AuNi3Sn4 (Pmma)

AuNi3Sn4 was built from AuCu3Sn4 (Pmma; itself made from SnCu by substitution) by replacing Cu by Ni.

How was it computed?
The geometry is from r2SCAN (VASP, 500 eV cutoff) under symmetry constraints. Values from PBEsol (VASP) and the machine-learned potential PET-OMat-S follow a separate relaxation.

Computing times, on virtual CPUs of a shared Intel Xeon server
Method | k-points | One run
r2SCAN (VASP) | 7×8×3 | 5.2 min on 16 CPUs
PBEsol (VASP) | 7×8×3 | 2.3 min on 8 CPUs
r2SCAN+rVV10 (VASP) | 7×8×3 | 16 min on 8 CPUs
PET-OMat-S | n/a | under 1 s on 1 CPU
One run is the wall time to compute the 16-atom cell from scratch, at fixed geometry with those k-points, plus any analysis of its bands, orbitals and charges, which differs between methods.

The properties listed below are for a state with no moment on Ni. The density of states is a broadened average over interpolated bands, and can be 20% or more from the value at the Fermi level itself.

Where are the atoms?
The crystal is orthorhombic, Pmma (No. 51), with a = 5.241 Å, b = 3.989 Å, c = 14.102 Å. Its sites are Ni 2a (0, 0, 0), 4j (0.001, 1/2, 0.2366); Sn 2e (3/4, 0, 0.1596), 2f (1/4, 1/2, 0.0766), 2f (1/4, 1/2, 0.6089), 2e (1/4, 0, 0.3110); Au 2c (0, 0, 1/2).

What does the calculation predict?
Method | Formation energy (eV/atom) | Volume per atom (Å³) | Bulk modulus (GPa) | Density of states within 0.4 eV of E_F (states/eV per atom)
r2SCAN | −0.183 | 18.43 | n/a | 0.46
PBEsol | −0.273 | 18.10 | n/a | 0.48
PET-OMat-S | −0.220 | 18.92 | 99 | n/a

It has no band gap in r2SCAN.

What is known of its stability?
At 0 K, PET-OMat-S finds a vibration that is very soft or unstable.